Relaxed structures: InBiGaAlSb4

Biaxial strain was applied to InBiGaAlSb4 in the (100) plane. Positive strain is tensile. Indices refer to the conventional cell of the ordered crystal (Aem2). The atoms and the rest of the lattice relaxed, so that the only stress is the imposed one.

InBiGaAlSb4 (Aem2), -1% biaxial strain in the (100) plane, relaxed in r2SCAN (VASP):
{"group": "Aem2", "cell": {"a": 9.185, "b": 8.988, "c": 13.127}, "sites": [["Al", "4a", 0, 0, 0.4991], ["Bi", "4c", 0.2464, 0.25, 0.749], ["Ga", "4b", 0.5, 0, 0.4998], ["In", "4c", 0.2529, 0.25, 0.249], ["Sb", "4c", 0.0181, 0.25, 0.1097], ["Sb", "4c", 0.4894, 0.25, 0.1115], ["Sb", "8d", 0.251, 0.0134, 0.3909]]}

InBiGaAlSb4 (Aem2), -1% biaxial strain in the (100) plane, relaxed in PBEsol (VASP):
{"group": "Aem2", "cell": {"a": 9.145, "b": 8.944, "c": 13.047}, "sites": [["Al", "4a", 0, 0, 0.0011], ["Bi", "4c", 0.2458, 0.25, 0.7511], ["Ga", "4b", 0.5, 0, 0.0002], ["In", "4c", 0.2541, 0.25, 0.251], ["Sb", "4c", 0.0188, 0.25, 0.3898], ["Sb", "4c", 0.4904, 0.25, 0.3885], ["Sb", "8d", 0.2513, 0.0135, 0.1091]]}

InBiGaAlSb4 (Aem2), -2% biaxial strain in the (100) plane, relaxed in r2SCAN (VASP):
{"group": "Aem2", "cell": {"a": 9.302, "b": 8.897, "c": 12.994}, "sites": [["Al", "4a", 0, 0, 0.0016], ["Bi", "4c", 0.2465, 0.25, 0.752], ["Ga", "4b", 0.5, 0, 0.0008], ["In", "4c", 0.2529, 0.25, 0.2523], ["Sb", "4c", 0.0186, 0.25, 0.3894], ["Sb", "4c", 0.4888, 0.25, 0.3877], ["Sb", "8d", 0.251, 0.0133, 0.1081]]}

InBiGaAlSb4 (Aem2), -2% biaxial strain in the (100) plane, relaxed in PBEsol (VASP):
{"group": "Aem2", "cell": {"a": 9.265, "b": 8.853, "c": 12.915}, "sites": [["Al", "4a", 0, 0, 0.498], ["Bi", "4c", 0.2459, 0.25, 0.7481], ["Ga", "4b", 0.5, 0, 0.499], ["In", "4c", 0.2539, 0.25, 0.2475], ["Sb", "4c", 0.0189, 0.25, 0.1111], ["Sb", "4c", 0.49, 0.25, 0.1124], ["Sb", "8d", 0.2513, 0.0137, 0.392]]}

InBiGaAlSb4 (Aem2), -3% biaxial strain in the (100) plane, relaxed in r2SCAN (VASP):
{"group": "Aem2", "cell": {"a": 9.432, "b": 8.807, "c": 12.861}, "sites": [["Al", "4a", 0, 0, 0.4976], ["Bi", "4c", 0.2468, 0.25, 0.7469], ["Ga", "4b", 0.5, 0, 0.4985], ["In", "4c", 0.2526, 0.25, 0.2462], ["Sb", "4c", 0.0187, 0.25, 0.1117], ["Sb", "4c", 0.4881, 0.25, 0.1133], ["Sb", "8d", 0.251, 0.0133, 0.3929]]}

InBiGaAlSb4 (Aem2), -3% biaxial strain in the (100) plane, relaxed in PBEsol (VASP):
{"group": "Aem2", "cell": {"a": 9.4, "b": 8.763, "c": 12.784}, "sites": [["Al", "4a", 0, 0, 0.0032], ["Bi", "4c", 0.246, 0.25, 0.7529], ["Ga", "4b", 0.5, 0, 0.0019], ["In", "4c", 0.2538, 0.25, 0.2543], ["Sb", "4c", 0.0188, 0.25, 0.3876], ["Sb", "4c", 0.4898, 0.25, 0.3865], ["Sb", "8d", 0.2513, 0.014, 0.1068]]}

InBiGaAlSb4 (Aem2), -3% biaxial strain in the (100) plane, other dimensions held, relaxed in r2SCAN (VASP):
{"group": "Aem2", "cell": {"a": 9.082, "b": 8.807, "c": 12.861}, "sites": [["Al", "4a", 0, 0, 0.4983], ["Bi", "4c", 0.2433, 0.25, 0.7482], ["Ga", "4b", 0.5, 0, 0.4999], ["In", "4c", 0.2556, 0.25, 0.2487], ["Sb", "4c", 0.0222, 0.25, 0.1091], ["Sb", "4c", 0.4914, 0.25, 0.1119], ["Sb", "8d", 0.2515, 0.0138, 0.3919]]}

InBiGaAlSb4 (Aem2), -3% biaxial strain in the (100) plane, other dimensions held, relaxed in PBEsol (VASP):
{"group": "Aem2", "cell": {"a": 9.038, "b": 8.763, "c": 12.784}, "sites": [["Al", "4a", 0, 0, 0.0017], ["Bi", "4c", 0.2394, 0.25, 0.7518], ["Ga", "4b", 0.5, 0, 0.0005], ["In", "4c", 0.26, 0.25, 0.2512], ["Sb", "4c", 0.0262, 0.25, 0.3905], ["Sb", "4c", 0.4955, 0.25, 0.388], ["Sb", "8d", 0.2517, 0.0138, 0.1081]]}
